Relaxed structures: ZrBr3

Biaxial strain was applied to ZrBr3 in the (11-20) plane. Positive strain is tensile. The atoms and the rest of the lattice relaxed, so that the only stress is the imposed one.

ZrBr3 (P63/mcm), relaxed in r2SCAN+D3(BJ) (VASP):
{"group": "P6_3/mcm", "cell": {"a": 6.77, "c": 6.204}, "sites": [["Br", "6g", 0, 0.3256, 0.25], ["Zr", "2b", 0, 0, 0]]}

ZrBr3 (P63/mcm), relaxed in optB88-vdW (SIESTA):
{"group": "P6_3/mcm", "cell": {"a": 6.751, "c": 6.236}, "sites": [["Br", "6g", 0, 0.3292, 0.25], ["Zr", "2b", 0, 0, 0]]}

ZrBr3 (P63/mcm), +0.8% biaxial strain in the (11-20) plane, relaxed in r2SCAN+D3(BJ) (VASP):
{"group": "Cmcm", "cell": {"a": 11.816, "b": 6.747, "c": 6.253}, "sites": [["Br", "4c", 0, 0.3258, 0.25], ["Br", "8g", 0.1614, 0.1626, 0.75], ["Zr", "4a", 0, 0, 0]]}

ZrBr3 (P63/mcm), +0.8% biaxial strain in the (11-20) plane, relaxed in PBE+D3(BJ) (VASP):
{"group": "Cmcm", "cell": {"a": 11.729, "b": 6.695, "c": 6.225}, "sites": [["Br", "4c", 0, 0.3289, 0.25], ["Br", "8g", 0.163, 0.164, 0.75], ["Zr", "4a", 0, 0, 0]]}

ZrBr3 (P63/mcm), +0.8% biaxial strain in the (11-20) plane, relaxed in optB88-vdW (SIESTA):
{"group": "Cmcm", "cell": {"a": 11.784, "b": 6.724, "c": 6.287}, "sites": [["Br", "4c", 0, 0.3295, 0.25], ["Br", "8g", 0.1632, 0.1644, 0.75], ["Zr", "4a", 0, 0, 0]]}

ZrBr3 (P63/mcm), +1.6% biaxial strain in the (11-20) plane, relaxed in r2SCAN+D3(BJ) (VASP):
{"group": "Cmcm", "cell": {"a": 11.91, "b": 6.725, "c": 6.303}, "sites": [["Br", "4c", 0, 0.3259, 0.25], ["Br", "8g", 0.1599, 0.1623, 0.75], ["Zr", "4a", 0, 0, 0]]}

ZrBr3 (P63/mcm), +1.6% biaxial strain in the (11-20) plane, relaxed in PBE+D3(BJ) (VASP):
{"group": "Cmcm", "cell": {"a": 11.823, "b": 6.673, "c": 6.274}, "sites": [["Br", "4c", 0, 0.329, 0.25], ["Br", "8g", 0.1615, 0.1638, 0.75], ["Zr", "4a", 0, 0, 0]]}

ZrBr3 (P63/mcm), +1.6% biaxial strain in the (11-20) plane, relaxed in optB88-vdW (SIESTA):
{"group": "Cmcm", "cell": {"a": 11.878, "b": 6.699, "c": 6.337}, "sites": [["Br", "4c", 0, 0.3296, 0.25], ["Br", "8g", 0.1617, 0.1642, 0.75], ["Zr", "4a", 0, 0, 0]]}

ZrBr3 (P63/mcm), +2.4% biaxial strain in the (11-20) plane, relaxed in r2SCAN+D3(BJ) (VASP):
{"group": "Cmcm", "cell": {"a": 12.003, "b": 6.704, "c": 6.352}, "sites": [["Br", "4c", 0, 0.3259, 0.25], ["Br", "8g", 0.1584, 0.1621, 0.75], ["Zr", "4a", 0, 0, 0]]}

ZrBr3 (P63/mcm), +2.4% biaxial strain in the (11-20) plane, relaxed in PBE+D3(BJ) (VASP):
{"group": "Cmcm", "cell": {"a": 11.916, "b": 6.654, "c": 6.324}, "sites": [["Br", "4c", 0, 0.329, 0.25], ["Br", "8g", 0.16, 0.1634, 0.75], ["Zr", "4a", 0, 0, 0]]}

ZrBr3 (P63/mcm), +2.4% biaxial strain in the (11-20) plane, relaxed in optB88-vdW (SIESTA):
{"group": "Cmcm", "cell": {"a": 11.971, "b": 6.676, "c": 6.387}, "sites": [["Br", "4c", 0, 0.3297, 0.25], ["Br", "8g", 0.1602, 0.1639, 0.75], ["Zr", "4a", 0, 0, 0]]}

ZrBr3 (P63/mcm), +2.4% biaxial strain in the (11-20) plane, other dimensions held, relaxed in r2SCAN+D3(BJ) (VASP):
{"group": "Cmcm", "cell": {"a": 12.003, "b": 6.768, "c": 6.352}, "sites": [["Br", "4c", 0, 0.3232, 0.25], ["Br", "8g", 0.1583, 0.161, 0.75], ["Zr", "4a", 0, 0, 0]]}

ZrBr3 (P63/mcm), +2.4% biaxial strain in the (11-20) plane, other dimensions held, relaxed in PBE+D3(BJ) (VASP):
{"group": "Cmcm", "cell": {"a": 11.916, "b": 6.718, "c": 6.324}, "sites": [["Br", "4c", 0, 0.3262, 0.25], ["Br", "8g", 0.1599, 0.1625, 0.75], ["Zr", "4a", 0, 0, 0]]}

ZrBr3 (P63/mcm), +2.4% biaxial strain in the (11-20) plane, other dimensions held, relaxed in optB88-vdW (SIESTA):
{"group": "Cmcm", "cell": {"a": 11.971, "b": 6.75, "c": 6.387}, "sites": [["Br", "4c", 0, 0.3266, 0.25], ["Br", "8g", 0.1601, 0.1628, 0.75], ["Zr", "4a", 0, 0, 0]]}
